Relaxed structures: IrAsTe

Biaxial strain was applied to IrAsTe in the (100) plane. Positive strain is tensile. Indices refer to the conventional cell of the ordered crystal (Pmn21). The atoms and the rest of the lattice relaxed, so that the only stress is the imposed one.

IrAsTe (Pmn21), relaxed in optB86b-vdW (VASP):
{"group": "Pmn2_1", "cell": {"a": 3.952, "b": 5.087, "c": 6.239}, "sites": [["As", "2a", 0, 0.0295, 0.3636], ["Ir", "2a", 0, 0.2305, 0], ["Te", "2a", 0, 0.4565, 0.6202]]}

IrAsTe (Pmn21), relaxed in rSCAN (VASP):
{"group": "Pmn2_1", "cell": {"a": 3.946, "b": 5.067, "c": 6.215}, "sites": [["As", "2a", 0, 0.0308, 0.3651], ["Ir", "2a", 0, 0.2312, 0.9996], ["Te", "2a", 0, 0.4562, 0.6191]]}

IrAsTe (Pmn21), relaxed in SCAN+rVV10 (VASP):
{"group": "Pmn2_1", "cell": {"a": 3.916, "b": 4.988, "c": 6.134}, "sites": [["As", "2a", 0, 0.0284, 0.3637], ["Ir", "2a", 0, 0.2328, 0.9995], ["Te", "2a", 0, 0.459, 0.6206]]}

IrAsTe (Pmn21), relaxed in HSE06 (our DFT code):
{"group": "Pmn2_1", "cell": {"a": 3.928, "b": 5.024, "c": 6.176}, "sites": [["As", "2a", 0, 0.031, 0.3657], ["Ir", "2a", 0, 0.2322, 0.9995], ["Te", "2a", 0, 0.4555, 0.6185]]}

IrAsTe (Pmn21), relaxed in SCAN0 (VASP):
{"group": "Pmn2_1", "cell": {"a": 3.898, "b": 4.97, "c": 6.114}, "sites": [["As", "2a", 0, 0.0307, 0.3656], ["Ir", "2a", 0, 0.2332, 0.9993], ["Te", "2a", 0, 0.4565, 0.6189]]}

IrAsTe (Pmn21), relaxed in LDA (SIESTA):
{"group": "Pmn2_1", "cell": {"a": 3.917, "b": 5.037, "c": 6.175}, "sites": [["As", "2a", 0, 0.0285, 0.3635], ["Ir", "2a", 0, 0.2288, 0.0003], ["Te", "2a", 0, 0.4559, 0.62]]}

IrAsTe (Pmn21), -2% biaxial strain in the (100) plane, relaxed in r2SCAN (our DFT code):
{"group": "Pmn2_1", "cell": {"a": 3.994, "b": 4.965, "c": 6.086}, "sites": [["As", "2a", 0, 0.0288, 0.3659], ["Ir", "2a", 0, 0.2316, 0.9997], ["Te", "2a", 0, 0.4596, 0.6183]]}

IrAsTe (Pmn21), -2% biaxial strain in the (100) plane, relaxed in PBEsol (our DFT code):
{"group": "Pmn2_1", "cell": {"a": 3.99, "b": 4.918, "c": 6.054}, "sites": [["As", "2a", 0, 0.0263, 0.365], ["Ir", "2a", 0, 0.2313, 0.9999], ["Te", "2a", 0, 0.4612, 0.6188]]}

IrAsTe (Pmn21), -2% biaxial strain in the (100) plane, relaxed in optB86b-vdW (VASP):
{"group": "Pmn2_1", "cell": {"a": 4.013, "b": 4.985, "c": 6.114}, "sites": [["As", "2a", 0, 0.0268, 0.3648], ["Ir", "2a", 0, 0.231, 0.9999], ["Te", "2a", 0, 0.4604, 0.6191]]}

IrAsTe (Pmn21), -2% biaxial strain in the (100) plane, relaxed in rSCAN (VASP):
{"group": "Pmn2_1", "cell": {"a": 4.001, "b": 4.966, "c": 6.091}, "sites": [["As", "2a", 0, 0.0287, 0.3659], ["Ir", "2a", 0, 0.2318, 0.9997], ["Te", "2a", 0, 0.4596, 0.6182]]}

IrAsTe (Pmn21), -2% biaxial strain in the (100) plane, relaxed in SCAN+rVV10 (VASP):
{"group": "Pmn2_1", "cell": {"a": 3.968, "b": 4.888, "c": 6.012}, "sites": [["As", "2a", 0, 0.0263, 0.3646], ["Ir", "2a", 0, 0.2331, 0.9995], ["Te", "2a", 0, 0.4624, 0.6197]]}

IrAsTe (Pmn21), -2% biaxial strain in the (100) plane, relaxed in HSE06 (our DFT code):
{"group": "Pmn2_1", "cell": {"a": 3.983, "b": 4.924, "c": 6.053}, "sites": [["As", "2a", 0, 0.0286, 0.3666], ["Ir", "2a", 0, 0.2325, 0.9996], ["Te", "2a", 0, 0.4592, 0.6176]]}

IrAsTe (Pmn21), -2% biaxial strain in the (100) plane, relaxed in LDA (SIESTA):
{"group": "Pmn2_1", "cell": {"a": 3.979, "b": 4.937, "c": 6.052}, "sites": [["As", "2a", 0, 0.0262, 0.3647], ["Ir", "2a", 0, 0.2293, 0.0002], ["Te", "2a", 0, 0.4601, 0.6189]]}

IrAsTe (Pmn21), -1% biaxial strain in the (100) plane, relaxed in r2SCAN (our DFT code):
{"group": "Pmn2_1", "cell": {"a": 3.966, "b": 5.016, "c": 6.148}, "sites": [["As", "2a", 0, 0.03, 0.3654], ["Ir", "2a", 0, 0.2314, 0.9996], ["Te", "2a", 0, 0.4578, 0.6187]]}

IrAsTe (Pmn21), -1% biaxial strain in the (100) plane, relaxed in PBEsol (our DFT code):
{"group": "Pmn2_1", "cell": {"a": 3.961, "b": 4.969, "c": 6.115}, "sites": [["As", "2a", 0, 0.0276, 0.3645], ["Ir", "2a", 0, 0.2311, 0.9999], ["Te", "2a", 0, 0.4593, 0.6194]]}

IrAsTe (Pmn21), -1% biaxial strain in the (100) plane, relaxed in optB86b-vdW (VASP):
{"group": "Pmn2_1", "cell": {"a": 3.983, "b": 5.036, "c": 6.177}, "sites": [["As", "2a", 0, 0.0281, 0.3643], ["Ir", "2a", 0, 0.2308, 0], ["Te", "2a", 0, 0.4586, 0.6196]]}

IrAsTe (Pmn21), -1% biaxial strain in the (100) plane, relaxed in rSCAN (VASP):
{"group": "Pmn2_1", "cell": {"a": 3.973, "b": 5.016, "c": 6.153}, "sites": [["As", "2a", 0, 0.0298, 0.3655], ["Ir", "2a", 0, 0.2315, 0.9997], ["Te", "2a", 0, 0.4579, 0.6187]]}

IrAsTe (Pmn21), -1% biaxial strain in the (100) plane, relaxed in SCAN+rVV10 (VASP):
{"group": "Pmn2_1", "cell": {"a": 3.942, "b": 4.938, "c": 6.073}, "sites": [["As", "2a", 0, 0.0274, 0.3641], ["Ir", "2a", 0, 0.233, 0.9995], ["Te", "2a", 0, 0.4606, 0.6202]]}

IrAsTe (Pmn21), -1% biaxial strain in the (100) plane, relaxed in HSE06 (our DFT code):
{"group": "Pmn2_1", "cell": {"a": 3.955, "b": 4.975, "c": 6.114}, "sites": [["As", "2a", 0, 0.0299, 0.3661], ["Ir", "2a", 0, 0.2324, 0.9996], ["Te", "2a", 0, 0.4573, 0.6181]]}

IrAsTe (Pmn21), -1% biaxial strain in the (100) plane, relaxed in LDA (SIESTA):
{"group": "Pmn2_1", "cell": {"a": 3.948, "b": 4.987, "c": 6.113}, "sites": [["As", "2a", 0, 0.0274, 0.3641], ["Ir", "2a", 0, 0.2291, 0.0002], ["Te", "2a", 0, 0.458, 0.6195]]}

IrAsTe (Pmn21), +1% biaxial strain in the (100) plane, relaxed in r2SCAN (our DFT code):
{"group": "Pmn2_1", "cell": {"a": 3.913, "b": 5.117, "c": 6.272}, "sites": [["As", "2a", 0, 0.0318, 0.3647], ["Ir", "2a", 0, 0.2307, 0.9995], ["Te", "2a", 0, 0.4546, 0.6195]]}

IrAsTe (Pmn21), +1% biaxial strain in the (100) plane, relaxed in PBEsol (our DFT code):
{"group": "Pmn2_1", "cell": {"a": 3.901, "b": 5.069, "c": 6.239}, "sites": [["As", "2a", 0, 0.0301, 0.3634], ["Ir", "2a", 0, 0.2306, 0.9999], ["Te", "2a", 0, 0.4554, 0.6205]]}

IrAsTe (Pmn21), +1% biaxial strain in the (100) plane, relaxed in optB86b-vdW (VASP):
{"group": "Pmn2_1", "cell": {"a": 3.923, "b": 5.138, "c": 6.301}, "sites": [["As", "2a", 0, 0.0305, 0.3632], ["Ir", "2a", 0, 0.2301, 0], ["Te", "2a", 0, 0.4548, 0.6206]]}

IrAsTe (Pmn21), +1% biaxial strain in the (100) plane, relaxed in rSCAN (VASP):
{"group": "Pmn2_1", "cell": {"a": 3.919, "b": 5.118, "c": 6.278}, "sites": [["As", "2a", 0, 0.0317, 0.3648], ["Ir", "2a", 0, 0.2309, 0.9996], ["Te", "2a", 0, 0.4546, 0.6194]]}

IrAsTe (Pmn21), +1% biaxial strain in the (100) plane, relaxed in SCAN+rVV10 (VASP):
{"group": "Pmn2_1", "cell": {"a": 3.89, "b": 5.038, "c": 6.196}, "sites": [["As", "2a", 0, 0.0294, 0.3634], ["Ir", "2a", 0, 0.2325, 0.9994], ["Te", "2a", 0, 0.4575, 0.6209]]}

IrAsTe (Pmn21), +1% biaxial strain in the (100) plane, relaxed in HSE06 (our DFT code):
{"group": "Pmn2_1", "cell": {"a": 3.902, "b": 5.075, "c": 6.238}, "sites": [["As", "2a", 0, 0.0319, 0.3655], ["Ir", "2a", 0, 0.232, 0.9995], ["Te", "2a", 0, 0.4538, 0.6189]]}

IrAsTe (Pmn21), +1% biaxial strain in the (100) plane, relaxed in LDA (SIESTA):
{"group": "Pmn2_1", "cell": {"a": 3.885, "b": 5.088, "c": 6.237}, "sites": [["As", "2a", 0, 0.0298, 0.3629], ["Ir", "2a", 0, 0.2285, 0.0004], ["Te", "2a", 0, 0.4537, 0.6205]]}

IrAsTe (Pmn21), +2% biaxial strain in the (100) plane, relaxed in r2SCAN (our DFT code):
{"group": "Pmn2_1", "cell": {"a": 3.887, "b": 5.168, "c": 6.334}, "sites": [["As", "2a", 0, 0.0325, 0.3645], ["Ir", "2a", 0, 0.2303, 0.9995], ["Te", "2a", 0, 0.4531, 0.6199]]}

IrAsTe (Pmn21), +2% biaxial strain in the (100) plane, relaxed in PBEsol (our DFT code):
{"group": "Pmn2_1", "cell": {"a": 3.873, "b": 5.119, "c": 6.301}, "sites": [["As", "2a", 0, 0.0309, 0.363], ["Ir", "2a", 0, 0.2302, 0.9999], ["Te", "2a", 0, 0.4538, 0.6209]]}

IrAsTe (Pmn21), +2% biaxial strain in the (100) plane, relaxed in optB86b-vdW (VASP):
{"group": "Pmn2_1", "cell": {"a": 3.895, "b": 5.189, "c": 6.364}, "sites": [["As", "2a", 0, 0.0313, 0.3628], ["Ir", "2a", 0, 0.2297, 0.9999], ["Te", "2a", 0, 0.4532, 0.621]]}

IrAsTe (Pmn21), +2% biaxial strain in the (100) plane, relaxed in rSCAN (VASP):
{"group": "Pmn2_1", "cell": {"a": 3.892, "b": 5.168, "c": 6.34}, "sites": [["As", "2a", 0, 0.0326, 0.3645], ["Ir", "2a", 0, 0.2304, 0.9995], ["Te", "2a", 0, 0.453, 0.6198]]}

IrAsTe (Pmn21), +2% biaxial strain in the (100) plane, relaxed in SCAN+rVV10 (VASP):
{"group": "Pmn2_1", "cell": {"a": 3.863, "b": 5.088, "c": 6.257}, "sites": [["As", "2a", 0, 0.0303, 0.3631], ["Ir", "2a", 0, 0.2322, 0.9994], ["Te", "2a", 0, 0.4559, 0.6213]]}

IrAsTe (Pmn21), +2% biaxial strain in the (100) plane, relaxed in HSE06 (our DFT code):
{"group": "Pmn2_1", "cell": {"a": 3.877, "b": 5.125, "c": 6.3}, "sites": [["As", "2a", 0, 0.0328, 0.3652], ["Ir", "2a", 0, 0.2317, 0.9994], ["Te", "2a", 0, 0.4523, 0.6192]]}

IrAsTe (Pmn21), +2% biaxial strain in the (100) plane, relaxed in SCAN0 (VASP):
{"group": "Pmn2_1", "cell": {"a": 3.849, "b": 5.069, "c": 6.237}, "sites": [["As", "2a", 0, 0.0325, 0.3653], ["Ir", "2a", 0, 0.2327, 0.9992], ["Te", "2a", 0, 0.4533, 0.6194]]}

IrAsTe (Pmn21), +2% biaxial strain in the (100) plane, relaxed in LDA (SIESTA):
{"group": "Pmn2_1", "cell": {"a": 3.854, "b": 5.138, "c": 6.299}, "sites": [["As", "2a", 0, 0.0307, 0.3624], ["Ir", "2a", 0, 0.228, 0.0004], ["Te", "2a", 0, 0.4518, 0.6209]]}

IrAsTe (Pmn21), +2% biaxial strain in the (100) plane, other dimensions held, relaxed in r2SCAN (our DFT code):
{"group": "Pmn2_1", "cell": {"a": 3.939, "b": 5.168, "c": 6.334}, "sites": [["As", "2a", 0, 0.0312, 0.3648], ["Ir", "2a", 0, 0.2306, 0.9995], ["Te", "2a", 0, 0.455, 0.6195]]}

IrAsTe (Pmn21), +2% biaxial strain in the (100) plane, other dimensions held, relaxed in PBEsol (our DFT code):
{"group": "Pmn2_1", "cell": {"a": 3.932, "b": 5.119, "c": 6.301}, "sites": [["As", "2a", 0, 0.0293, 0.3634], ["Ir", "2a", 0, 0.2305, 0.9999], ["Te", "2a", 0, 0.4561, 0.6205]]}

IrAsTe (Pmn21), +2% biaxial strain in the (100) plane, other dimensions held, relaxed in optB86b-vdW (VASP):
{"group": "Pmn2_1", "cell": {"a": 3.952, "b": 5.189, "c": 6.364}, "sites": [["As", "2a", 0, 0.0298, 0.3632], ["Ir", "2a", 0, 0.23, 0], ["Te", "2a", 0, 0.4554, 0.6206]]}

IrAsTe (Pmn21), +2% biaxial strain in the (100) plane, other dimensions held, relaxed in rSCAN (VASP):
{"group": "Pmn2_1", "cell": {"a": 3.946, "b": 5.168, "c": 6.34}, "sites": [["As", "2a", 0, 0.0312, 0.3649], ["Ir", "2a", 0, 0.2307, 0.9996], ["Te", "2a", 0, 0.455, 0.6194]]}

IrAsTe (Pmn21), +2% biaxial strain in the (100) plane, other dimensions held, relaxed in SCAN+rVV10 (VASP):
{"group": "Pmn2_1", "cell": {"a": 3.916, "b": 5.088, "c": 6.257}, "sites": [["As", "2a", 0, 0.0288, 0.3635], ["Ir", "2a", 0, 0.2325, 0.9994], ["Te", "2a", 0, 0.4579, 0.6209]]}

IrAsTe (Pmn21), +2% biaxial strain in the (100) plane, other dimensions held, relaxed in HSE06 (our DFT code):
{"group": "Pmn2_1", "cell": {"a": 3.928, "b": 5.125, "c": 6.3}, "sites": [["As", "2a", 0, 0.0315, 0.3656], ["Ir", "2a", 0, 0.232, 0.9994], ["Te", "2a", 0, 0.454, 0.6188]]}

IrAsTe (Pmn21), +2% biaxial strain in the (100) plane, other dimensions held, relaxed in LDA (SIESTA):
{"group": "Pmn2_1", "cell": {"a": 3.917, "b": 5.138, "c": 6.299}, "sites": [["As", "2a", 0, 0.029, 0.3629], ["Ir", "2a", 0, 0.2283, 0.0005], ["Te", "2a", 0, 0.4542, 0.6204]]}
